AgCdN (P63/mmc)

This crystal was built from AgZnN (P63mc; itself made from LiZnSb by substitution) by replacing Zn by Cd.

Method
We optimised the atoms and lattice with plane-wave PBEsol in our DFT code, keeping the symmetry. For comparison we relaxed it with the machine-learned potential PET-OMat-S, r2SCAN (our DFT code) and PBE (VASP).

Computing times, on virtual CPUs of a shared Intel Xeon (Granite Rapids) server
Method | k-points | One run
PBEsol (our DFT code) | 14×14×5 | 65 s on 1 CPU
PBE (VASP) | 14×14×5 | not given
r2SCAN (our DFT code) | 14×14×5 | 1.9 min on 1 CPU
PET-OMat-S | n/a | under 1 s on 1 CPU
One run is the wall time to compute the 6-atom cell from scratch, at fixed geometry with those k-points, plus any analysis of its bands, orbitals and charges, which differs between methods.

The cell's proportions changed by 27% as it relaxed. A machine-learned potential finds that this structure, once disturbed, distorts and gains at least 311 meV per atom. The density of states is a broadened average over interpolated bands, and can be 20% or more from the value at the Fermi level itself. The orbitals' densities at the program's own Fermi level add up to more than the PBEsol density of states. Two such values in three are over 10% too low, and some by half.

Structure
{"space_group": "P63/mmc (No. 194)", "abc_angstrom": [3.817, 3.817, 7.234], "angles": [90, 90, 120], "sites": [["N", "2c", 0.3333, 0.6667, 0.25], ["Cd", "2d", 0.6667, 0.3333, 0.25], ["Ag", "2a", 0, 0, 0]]}

Properties
Property | PBEsol | PET-OMat-S | r2SCAN | PBE
Formation energy (eV/atom) | 0.877 | 0.867 | n/a | 0.903
Volume per atom (Å³) | 15.21 | 16.51 | 15.82 | 16.58
Density of states at E_F (states/eV per atom) | 0.16 | n/a | 0.11 | 0.16
Highest phonon at Γ (cm⁻¹) | 328 | 350 | n/a | n/a

It has no band gap in PBEsol, and the states at the Fermi level are mainly N p.

Stability
At 0 K, PBEsol finds it unstable, with imaginary vibration at the zone centre (down to 141i cm⁻¹). In PBEsol it is unstable against its elements.